MnCo5 (P4/mmm)

The starting structure is a calculated one from the Alexandria database (agm003196862).

Structure relaxed by PBEsol in our DFT code. Also run on that structure: the hybrid HSE06 (our DFT code) and r2SCAN (VASP). Relaxed separately: the machine-learned potential SevenNet-0.

Computing times, on virtual CPUs of a shared AMD EPYC server
Method | k-points | One run
PBEsol (our DFT code) | 15×15×4 | 78 s on 1 CPU
r2SCAN (VASP) | 15×15×4 | not given
TASK (VASP) | 15×15×4 | not given
HSE06 (our DFT code) | 14×14×4 | 60 s on 12 CPUs
SevenNet-0 | n/a | under 1 s on 1 CPU
One run is the wall time to compute the 6-atom cell from scratch, at fixed geometry with those k-points, plus any analysis of its bands, orbitals and charges, which differs between methods.

The formation energy's elemental references include antiferromagnetic fcc Mn. HSE06 tends to make a metal's bands too wide and its moments too large, so a GGA is often nearer to measurement. The density of states is a broadened average over interpolated bands, and can be 20% or more from the value at the Fermi level itself. Bulk MnCo5 was computed with parallel spins. At its relaxed geometry under PBEsol, the lower of two antiparallel starts ends within 15 meV per magnetic atom, so the true order is left open.

The crystal is tetragonal (P4/mmm). Its primitive cell in extended XYZ format, in Å:
6
Lattice="2.4361 0 0 0 2.4361 0 0 0 10.3794" pbc="T T T"
Mn 0 0 0
Co 1.218 1.218 5.19
Co 0 0 3.452
Co 0 0 6.927
Co 1.218 1.218 1.708
Co 1.218 1.218 8.671

Property | Method and value
Formation energy (eV/atom) | SevenNet-0 gives −0.006
Spin moment per atom (μB) | HSE06 gives 2.14, r2SCAN gives 2.00
Volume per atom (Å³) | SevenNet-0 gives 10.51
Bulk modulus (GPa) | SevenNet-0 gives 128
Density of states at E_F (states/eV per atom) | HSE06 gives 0.29, r2SCAN gives 0.75

The force field MEAM disagrees on the bulk modulus, giving 188 GPa. r2SCAN in our DFT code has no result, as it relaxes the parent to another structure.

At 0 K, PBEsol finds no imaginary vibration at the zone centre. In PBEsol it is unstable against its elements.